Relaxed structures: Ta3W3Mo2

In Ta3W3Mo2, one Ta atom in 12 (next to 2 Mo, 2 Ta and 4 W) was replaced by V, Nb or Bi. All runs used one cell of 32 atoms, in which the atoms and the lattice relaxed.

V substituting for Ta (next to 2 Mo, 2 Ta and 4 W) in Ta3W3Mo2 (Amm2), 1 in 12, relaxed in r2SCAN:
32
Lattice="-4.5214 -0.0054 6.3849 -4.5214 0.0054 -6.3849 0 -9.0457 0.0076" pbc="T T T"
Mo -4.521 -4.512 -6.376
Ta -4.521 0.002 -6.374
Ta -4.521 -6.769 -4.778
Ta -4.521 -2.263 -4.781
W -6.779 -6.765 -3.189
W -2.264 -6.765 -3.189
Ta -4.521 -4.486 -3.156
W -6.757 -2.275 -3.176
W -2.286 -2.275 -3.176
Mo -4.521 -0.024 -3.177
Ta -4.521 -6.791 -1.589
Mo -6.774 -4.511 -1.576
Mo -2.269 -4.511 -1.576
V -4.521 -2.251 -1.593
W -6.775 -0.008 -1.619
W -2.268 -0.008 -1.619
W -6.779 -6.801 0.005
W -2.264 -6.801 0.005
Mo -4.521 -4.498 -0.012
W -6.756 -2.245 -0.017
W -2.287 -2.245 -0.017
Ta -4.521 -0.034 -0.017
Ta -4.521 -6.782 1.599
W -6.783 -4.518 1.582
W -2.26 -4.518 1.582
Ta -4.521 -2.273 1.595
Mo -6.781 -0.009 1.608
Mo -2.261 -0.009 1.608
Ta -4.521 -4.522 3.201
Mo -4.521 -0.008 3.186
Ta -4.521 -6.795 4.796
Ta -4.521 -2.258 4.792

V substituting for Ta (next to 2 Mo, 2 Ta and 4 W) in Ta3W3Mo2 (Amm2), 1 in 12, relaxed in PBEsol:
32
Lattice="-4.4904 -0.0042 6.3519 -4.4904 0.0042 -6.3519 0 -9.0007 0.006" pbc="T T T"
Mo -4.49 -4.49 -6.344
Ta -4.49 0.001 -6.342
Ta -4.49 -6.738 -4.754
Ta -4.49 -2.252 -4.757
W -6.733 -6.735 -3.173
W -2.248 -6.735 -3.173
W -6.711 -2.262 -3.16
W -2.27 -2.262 -3.16
Mo -4.49 -0.024 -3.161
Ta -4.49 -4.466 -3.141
Ta -4.49 -6.756 -1.583
Mo -6.727 -4.489 -1.57
Mo -2.254 -4.489 -1.57
V -4.49 -2.241 -1.585
W -6.728 -0.008 -1.609
W -2.253 -0.008 -1.609
W -6.733 -6.764 0.003
W -2.248 -6.764 0.003
Mo -4.49 -4.475 -0.013
W -6.71 -2.237 -0.017
W -2.271 -2.237 -0.017
Ta -4.49 -0.032 -0.016
Ta -4.49 -6.748 1.589
W -6.737 -4.495 1.574
W -2.244 -4.495 1.574
Ta -4.49 -2.26 1.586
Mo -6.735 -0.008 1.599
Mo -2.246 -0.008 1.599
Ta -4.49 -4.499 3.184
Mo -4.49 -0.008 3.17
Ta -4.49 -6.76 4.769
Ta -4.49 -2.247 4.766

V substituting for Ta (next to 2 Mo, 2 Ta and 4 W) in Ta3W3Mo2 (Amm2), 1 in 12, relaxed in HSE06:
32
Lattice="-4.5085 -0.0176 6.3722 -4.5085 0.0176 -6.3722 0 -9.0311 0.025" pbc="T T T"
Mo -4.508 -4.492 -6.354
Ta -4.508 0.014 -6.359
Ta -4.508 -6.746 -4.757
Ta -4.508 -2.25 -4.77
W -6.759 -6.744 -3.17
W -2.258 -6.744 -3.17
W -6.733 -2.267 -3.163
W -2.284 -2.267 -3.163
Mo -4.508 -0.018 -3.173
Ta -4.508 -4.464 -3.131
Ta -4.508 -6.778 -1.573
Mo -6.757 -4.503 -1.56
Mo -2.26 -4.503 -1.56
V -4.508 -2.244 -1.585
W -6.757 -0.003 -1.622
W -2.259 -0.003 -1.622
W -6.759 -6.793 0.018
W -2.258 -6.793 0.018
Mo -4.508 -4.49 -0.005
W -6.732 -2.241 -0.014
W -2.285 -2.241 -0.014
Ta -4.508 -0.042 -0.021
Ta -4.508 -6.775 1.611
W -6.763 -4.513 1.585
W -2.254 -4.513 1.585
Ta -4.508 -2.274 1.6
Mo -6.762 -0.012 1.605
Mo -2.255 -0.012 1.605
Ta -4.508 -4.52 3.206
Mo -4.508 -0.014 3.175
Ta -4.508 -6.795 4.799
Ta -4.508 -2.263 4.787

Nb substituting for Ta (next to 2 Mo, 2 Ta and 4 W) in Ta3W3Mo2 (Amm2), 1 in 12, relaxed in r2SCAN:
32
Lattice="-4.5326 -0.0026 6.4044 -4.5326 0.0026 -6.4044 0 -9.0696 0.0036" pbc="T T T"
Mo -4.533 -4.533 -6.401
Ta -4.533 0.003 -6.396
Ta -4.533 -6.792 -4.798
Ta -4.533 -2.273 -4.808
Ta -4.533 -4.528 -3.187
W -6.797 -2.282 -3.202
W -2.268 -2.282 -3.202
Mo -4.533 0.001 -3.202
W -6.803 -9.065 -1.619
W -2.262 -9.065 -1.619
Ta -4.533 -6.809 -1.597
Mo -6.803 -4.538 -1.584
Mo -2.262 -4.538 -1.584
Nb -4.533 -2.26 -1.599
W -6.798 -6.819 0.001
W -2.267 -6.819 0.001
Mo -4.533 -4.534 0.002
W -6.797 -2.251 -0.002
W -2.268 -2.251 -0.002
Ta -4.533 -0.006 0.002
Ta -4.533 -6.796 1.603
W -6.799 -4.535 1.584
W -2.267 -4.535 1.584
Ta -4.533 -2.276 1.61
Mo -6.799 -0.001 1.613
Mo -2.266 -0.001 1.613
W -6.799 -6.786 3.203
W -2.266 -6.786 3.203
Ta -4.533 -4.537 3.212
Mo -4.533 0 3.2
Ta -4.533 -6.812 4.807
Ta -4.533 -2.262 4.805

Nb substituting for Ta (next to 2 Mo, 2 Ta and 4 W) in Ta3W3Mo2 (Amm2), 1 in 12, relaxed in PBEsol:
32
Lattice="-4.5008 -0.0019 6.3714 -4.5008 0.0019 -6.3714 0 -9.0249 0.0027" pbc="T T T"
Ta -4.501 0.002 -6.364
Ta -4.501 -6.76 -4.774
Ta -4.501 -2.261 -4.783
Ta -4.501 -4.506 -3.172
W -6.749 -2.268 -3.185
W -2.253 -2.268 -3.185
Mo -4.501 0 -3.186
W -6.754 -9.021 -1.61
W -2.247 -9.021 -1.61
Ta -4.501 -6.775 -1.59
Mo -6.754 -4.515 -1.577
Mo -2.247 -4.515 -1.577
Nb -4.501 -2.25 -1.591
W -6.751 -6.783 0.001
W -2.251 -6.783 0.001
Mo -4.501 -4.511 0.001
Mo 0 -4.513 0.002
W -6.749 -2.243 -0.002
W -2.253 -2.243 -0.002
Ta -4.501 -0.006 0.003
Ta -4.501 -6.764 1.594
W -6.751 -4.512 1.576
W -2.251 -4.512 1.576
Ta -4.501 -2.264 1.6
Mo -6.751 -0.001 1.605
Mo -2.25 -0.001 1.605
W -6.752 -6.755 3.186
W -2.25 -6.755 3.186
Ta -4.501 -4.514 3.195
Mo -4.501 0 3.184
Ta -4.501 -6.777 4.782
Ta -4.501 -2.251 4.78

Nb substituting for Ta (next to 2 Mo, 2 Ta and 4 W) in Ta3W3Mo2 (Amm2), 1 in 12, relaxed in HSE06:
32
Lattice="-4.5214 -0.0063 6.391 -4.5214 0.0063 -6.391 0 -9.0515 0.009" pbc="T T T"
Ta -4.521 0.007 -6.38
Ta -4.521 -6.774 -4.783
Ta -4.521 -2.266 -4.797
W -2.261 -6.766 -3.191
Ta -4.521 -4.514 -3.173
W -6.778 -2.277 -3.193
W -2.264 -2.277 -3.193
Mo -4.521 0.001 -3.197
W -6.786 -9.046 -1.615
W -2.257 -9.046 -1.615
Ta -4.521 -6.796 -1.59
Mo -6.786 -4.528 -1.575
Mo -2.257 -4.528 -1.575
Nb -4.521 -2.254 -1.594
W -6.781 -6.808 0.005
W -2.261 -6.808 0.005
Mo -4.521 -4.524 0.002
Mo 0 -4.527 0.005
W -6.778 -2.245 -0.002
W -2.264 -2.245 -0.002
Ta -4.521 -0.009 0.003
Ta -4.521 -6.783 1.604
W -6.782 -4.527 1.58
W -2.261 -4.527 1.58
Ta -4.521 -2.274 1.609
Mo -6.783 -0.002 1.612
Mo -2.26 -0.002 1.612
W -2.26 -6.772 3.2
Ta -4.521 -4.529 3.21
Mo -4.521 -0.002 3.19
Ta -4.521 -6.802 4.802
Ta -4.521 -2.259 4.797

Bi substituting for Ta (next to 2 Mo, 2 Ta and 4 W) in Ta3W3Mo2 (Amm2), 1 in 12, relaxed in r2SCAN:
32
Lattice="-4.5507 0.0033 6.4267 -4.5507 -0.0033 -6.4267 0 -9.1163 -0.0047" pbc="T T T"
Mo -4.551 -4.571 -6.418
Ta -4.551 -0.005 -6.423
Ta -4.551 -6.839 -4.85
Ta -4.551 -2.281 -4.78
Mo -4.551 -9.063 -3.244
W -2.277 -6.815 -3.218
Ta -4.551 -4.601 -3.232
W -6.832 -9.114 -1.638
W -2.269 -9.114 -1.638
Ta -4.551 -6.846 -1.61
Mo -6.83 -4.56 -1.591
Mo -2.272 -4.56 -1.591
Bi -4.551 -2.289 -1.606
Ta -4.551 -9.081 0.019
W -6.824 -6.862 -0.004
W -2.277 -6.862 -0.004
Mo -4.551 -4.617 0.031
W -6.887 -2.247 0.031
W -2.215 -2.247 0.031
Mo -6.82 -9.107 1.612
Mo -2.281 -9.107 1.612
Ta -4.551 -6.823 1.632
W -6.833 -4.564 1.586
W -2.269 -4.564 1.586
Ta -4.551 -2.292 1.567
Mo -4.551 -9.104 3.197
W -2.274 -6.812 3.208
Ta -4.551 -4.553 3.225
W -6.766 -2.303 3.177
W -2.336 -2.303 3.177
Ta -4.551 -6.841 4.818
Ta -4.551 -2.268 4.821

Bi substituting for Ta (next to 2 Mo, 2 Ta and 4 W) in Ta3W3Mo2 (Amm2), 1 in 12, relaxed in PBEsol:
32
Lattice="-4.5281 0.0007 6.3898 -4.5281 -0.0007 -6.3898 0 -9.0563 -0.001" pbc="T T T"
Mo -4.528 -4.538 -6.383
Ta -4.528 -0.002 -6.384
Ta -4.528 -6.794 -4.818
Ta -4.528 -2.263 -4.753
Mo -4.528 -8.999 -3.223
Ta -4.528 -4.573 -3.214
W -6.801 -9.05 -1.622
W -2.255 -9.05 -1.622
Ta -4.528 -6.799 -1.598
Mo -6.8 -4.533 -1.582
Mo -2.257 -4.533 -1.582
Bi -4.528 -2.273 -1.596
Ta -4.528 -9.017 0.026
W -6.792 -6.813 0
W -2.265 -6.813 0
Mo -4.528 -4.59 0.033
W -6.855 -2.238 0.033
W -2.201 -2.238 0.033
Mo -6.786 -9.048 1.608
Mo -2.27 -9.048 1.608
Ta -4.528 -6.78 1.624
W -6.798 -4.534 1.578
W -2.258 -4.534 1.578
Ta -4.528 -2.276 1.561
Mo -4.528 -9.045 3.185
W -6.792 -6.772 3.192
W -2.264 -6.772 3.192
Ta -4.528 -4.524 3.205
W -6.73 -2.283 3.159
W -2.326 -2.283 3.159
Ta -4.528 -6.797 4.793
Ta -4.528 -2.257 4.794

Bi substituting for Ta (next to 2 Mo, 2 Ta and 4 W) in Ta3W3Mo2 (Amm2), 1 in 12, relaxed in HSE06:
32
Lattice="-4.5393 0.0066 6.4136 -4.5393 -0.0066 -6.4136 0 -9.0985 -0.0093" pbc="T T T"
Mo -4.539 -4.564 -6.406
Ta -4.539 -0.011 -6.409
Ta -4.539 -6.827 -4.845
Ta -4.539 -2.28 -4.766
Mo -4.539 -9.054 -3.242
W -6.807 -6.801 -3.215
W -2.272 -6.801 -3.215
Ta -4.539 -4.588 -3.22
Ta -4.539 -6.834 -1.609
Mo -6.807 -4.547 -1.586
Mo -2.271 -4.547 -1.586
Bi -4.539 -2.284 -1.604
W -6.811 -0.002 -1.635
W -2.268 -0.002 -1.635
Ta -4.539 -9.069 0.012
W -6.806 -6.852 -0.007
W -2.273 -6.852 -0.007
Mo -4.539 -4.603 0.025
W -6.865 -2.235 0.029
W -2.214 -2.235 0.029
Mo -6.803 -9.089 1.605
Mo -2.275 -9.089 1.605
Ta -4.539 -6.808 1.627
W -6.816 -4.554 1.579
W -2.263 -4.554 1.579
Ta -4.539 -2.288 1.557
Mo -4.539 -9.086 3.18
Ta -4.539 -4.54 3.221
W -6.754 -2.304 3.171
W -2.325 -2.304 3.171
Ta -4.539 -6.826 4.805
Ta -4.539 -2.26 4.81
